Crystal record: Hf2ZrNbTi4Si8 (Pmm2)

Hf2ZrNbTi4Si8 was built from Zr3NbTi4Si8 (Pmm2; itself made from TiSi by substitution) by replacing 66.7% of the Zr by Hf in an ordered pattern.

How was it computed?
VASP relaxed the cell in PBE, with PBE PAW potentials (Si, Ti_sv, Zr_sv, Nb_sv, Hf_pv), a 450 eV cutoff, Gaussian smearing of 0.1 eV. A copy was also relaxed with the machine-learned potential PET-OMat-S.

Computing times, on virtual CPUs of a shared server
Method | k-points | One run
PBE (VASP) | 8×4×3 | 4.1 min on 2 CPUs
PET-OMat-S | n/a | under 1 s on 1 CPU
One run is the wall time to compute the 16-atom cell from scratch, at fixed geometry with those k-points, plus any analysis of its bands, orbitals and charges, which differs between methods.

A machine-learned potential finds that this structure, once disturbed, distorts and gains at least 293 meV per atom. The density of states is a broadened average over interpolated bands, and can be 20% or more from the value at the Fermi level itself.

What does the calculation predict?
Method | Formation energy (eV/atom) | Volume per atom (Å³) | Density of states within 0.4 eV of E_F (states/eV per atom)
PBE | −0.473 | 15.97 | 0.57
PET-OMat-S | −0.476 | 16.15 | n/a

It has no band gap in PBE.

What is known of its stability?
At 0 K, PET-OMat-S finds it unstable, with imaginary vibration at the zone centre (down to 83i cm⁻¹).

Where are the atoms?
The crystal is orthorhombic (Pmm2). Its primitive cell in POSCAR format:
Hf2ZrNbTi4Si8
1.0
-3.7299 0 0
0 -7.6243 0
0 0 8.9837
Si Ti Zr Hf Nb
8 4 1 2 1
Direct
0 0.7359 0.2718
0 0.2641 0.2718
0.5 0.2615 0.0207
0.5 0.7385 0.0207
0 0.745 0.7777
0 0.255 0.7777
0.5 0.2566 0.5305
0.5 0.7434 0.5305
0 0.5 0.0223
0.5 0.5 0.2759
0.5 0.5 0.7784
0.5 0 0.7753
0.5 0 0.2729
0 0 0.016
0 0 0.5322
0 0.5 0.5315